Relaxed structures: Ca4Hf3ZrS12

One point defect at a time was put into Ca4Hf3ZrS12: S vacancy (site 7 of 12); S vacancy (site 10 of 12). The perfect cell has 40 atoms. Its lattice was held, and the atoms relaxed.

A neutral S vacancy (site 7 of 12) in Ca4Hf3ZrS12 (Pm), 40-atom cell, spin-polarized, relaxed in PBEsol:
39
Lattice="0 -7.3588 0 8.2071 0 0.0067 0.0113 3.6794 13.7755" pbc="T T T"
Hf 5.653 -4.599 0.638
S 1.347 -0.92 0.588
Hf 5.7 -0.92 0.678
S 4.049 -6.42 1.449
S 4.049 -2.778 1.449
Ca 0.733 -6.515 2.794
S 6.792 -4.599 2.83
Ca 0.733 -2.683 2.794
S 6.664 -0.92 2.91
S 2.545 -4.599 3.969
S 2.601 -0.92 4.047
Ca 4.83 -2.766 4.194
Ca 4.83 0.926 4.194
S 8.167 -2.755 5.444
S 8.167 0.915 5.444
Hf 1.524 -4.599 6.247
Hf 1.522 -0.92 6.274
S 5.375 -4.599 6.35
S 5.377 -0.92 6.357
S 2.786 -2.762 7.403
S 2.786 0.923 7.403
Hf 6.628 -2.756 7.523
Hf 6.628 0.916 7.523
S 8.198 -4.599 8.339
S 8.191 -0.92 8.355
Ca 3.324 -4.599 9.512
Ca 3.327 -0.92 9.618
S 5.571 -2.76 9.747
S 5.571 0.92 9.747
S 1.48 -2.744 10.917
S 1.48 0.904 10.917
Ca 7.362 -0.92 11.041
Ca 7.452 2.76 11.076
S 4.396 2.76 12.188
S 4.065 -0.92 12.379
Zr 2.742 -3.014 13.022
Zr 2.742 1.175 13.022
S 7.039 -2.731 13.342
S 7.039 0.891 13.342

A neutral S vacancy (site 10 of 12) in Ca4Hf3ZrS12 (Pm), 40-atom cell, spin-polarized, relaxed in PBEsol:
39
Lattice="0 -7.3588 0 8.2071 0 0.0067 0.0113 3.6794 13.7755" pbc="T T T"
Hf 5.465 -4.599 0.269
S 1.237 -4.599 0.693
S 1.349 -0.92 0.663
Hf 5.66 -0.92 0.661
S 4.178 -6.369 1.522
S 4.178 -2.83 1.522
Ca 1.038 -6.5 2.747
Ca 1.038 -2.698 2.747
S 6.73 -0.92 2.887
S 2.679 -4.599 4.065
S 2.663 -0.92 4.072
Ca 4.75 -2.684 4.357
Ca 4.75 0.844 4.357
S 8.162 -2.782 5.36
S 8.162 0.942 5.36
Hf 1.513 -4.599 6.254
S 5.444 -4.599 6.301
Hf 1.478 -0.92 6.266
S 5.393 -0.92 6.426
S 2.808 -2.76 7.349
S 2.808 0.92 7.349
Hf 6.673 -2.775 7.523
Hf 6.673 0.935 7.523
S 0.028 -0.92 8.329
S 0.035 -4.599 8.356
Ca 3.331 -0.92 9.456
Ca 3.313 -4.599 9.635
S 5.581 -2.762 9.722
S 5.581 0.922 9.722
S 1.494 -2.748 10.91
S 1.494 0.908 10.91
Ca 7.472 -0.92 11.028
Ca 7.4 2.76 11.054
S 4.065 -0.92 12.182
S 4.112 2.76 12.374
S 6.937 -2.756 13.239
Zr 2.503 -2.748 13.181
Zr 2.503 0.909 13.181
S 6.937 0.916 13.239
